BiSbTe2O7 (C2/m)

BiSbTe2O7 was modelled from Bi2Te2O7 (C2/m) by replacing 50% of the Bi by Sb in an ordered pattern, then rearranging the Sb and Bi atoms into a pattern of space group C2/m.

How was it computed?
The geometry is from HSE06 (VASP, 520 eV cutoff) under symmetry constraints. Single-point runs followed with MGGAC (VASP). Values from r2SCAN (VASP) and the machine-learned potential MACE-MPA-0 follow a separate relaxation.

Computing times, on virtual CPUs of a shared Intel Xeon server
Method | k-points | One run
HSE06 (VASP) | 2×2×2 | 8.5 min on 16 CPUs
r2SCAN (VASP) | 4×4×3 | 4.3 min on 6 CPUs
MGGAC (VASP) | 4×4×3 | 5.6 min on 4 CPUs
MACE-MPA-0 | n/a | under 1 s on 1 CPU
One run is the wall time to compute the 22-atom cell from scratch, at fixed geometry with those k-points, plus any analysis of its bands, orbitals and charges, which differs between methods. Semilocal runs correct the energies, forces and stresses of HSE06 (VASP) for a coarse k-mesh, and a single run's time leaves them out.

A machine-learned potential finds that this structure, once disturbed, distorts and gains at least 15 meV per atom. Spin-orbit coupling is left out of the properties listed below, though the crystal holds Bi, Sb and Te. MGGAC is a meta-GGA whose exchange comes from a model hole and depends on the kinetic energy density alone. The HSE06 k-mesh is coarse, which can put its gap about 0.05 eV off.

What does the calculation predict?
Method | Band gap (eV) | Formation energy (eV/atom) | Volume per atom (Å³) | Harmonic-mean electron mass (m_e)
HSE06 | 3.66 | −1.098 | 17.36 | n/a
r2SCAN | 2.89 | −1.226 | 16.66 | 0.759
MACE-MPA-0 | n/a | −1.307 | 17.46 | n/a
MGGAC | 3.13 | n/a | n/a | n/a

What is known of its stability?
At 0 K, MACE-MPA-0 finds it unstable, with imaginary vibration at the zone centre (down to 30i cm⁻¹).

Where are the atoms?
Monoclinic, C2/m (No. 12), with a = 13.271 Å, b = 7.925 Å, c = 8.132 Å, β = 116.7°
O 4i (0.2120, 0, 0.193), 4i (0.1014, 0, 0.623), 4i (0.6091, 0, 0.121), 8j (0.3815, 0.182, 0.144), 8j (0.1035, 0.181, 0.345)
Te 4i (0.2884, 0, 0.018), 4i (0.2051, 0, 0.420)
Sb 4h (0, 0.201, 1/2)
Bi 4g (0, 0.278, 0)

Bi has 6 O at 2.21 to 2.62 Å; Sb has 4 O at 2.03 to 2.25 Å.